Computed properties of AuHg3S2 (Pmma)

AuHg3S2 was built from InCu3O2 (Pmma; itself made from Cu2O by substitution) by replacing Cu by Hg, then replacing In by Tl, then replacing Tl by Au, then replacing O by S.

How was it computed?
The geometry is from PBE+D3(BJ) (Quantum ESPRESSO, 40 Ry cutoff) under symmetry constraints.

Computing times, on virtual CPUs of a shared server
Method | k-points | One run
PBE+D3(BJ) (Quantum ESPRESSO) | 5×5×7 | 2.3 min on 8 CPUs
rSCAN (VASP) | 5×5×7 | not given
One run is the wall time to compute the 12-atom cell from scratch, at fixed geometry with those k-points, plus any analysis of its bands, orbitals and charges, which differs between methods.

The density of states is a broadened average over interpolated bands, and can be 20% or more from the value at the Fermi level itself.

Where are the atoms?
The crystal is orthorhombic (Pmma). Its primitive cell in extended XYZ format, in Å:
12
Lattice="6.6888 0 0 0 7.984 0 0 0 5.3248" pbc="T T T"
S 5.017 3.992 4.441
S 5.017 0 4.305
S 1.672 0 1.02
S 1.672 3.992 0.884
Hg 3.344 3.992 2.662
Hg 5.017 6.102 1.035
Hg 0 3.992 2.662
Hg 5.017 1.882 1.035
Hg 1.672 1.882 4.29
Hg 1.672 6.102 4.29
Au 0 0 2.662
Au 3.344 0 2.662

What does the calculation predict?
Method | Volume per atom (Å³) | Density of states within 0.4 eV of E_F (states/eV per atom)
PBE+D3(BJ) | 23.70 | 0.35

It has no band gap in PBE+D3(BJ), and the states at the Fermi level are mainly S p and Hg s. Local-orbital LDA in the program SIESTA disagrees on the volume per atom, giving 20.93 Å³.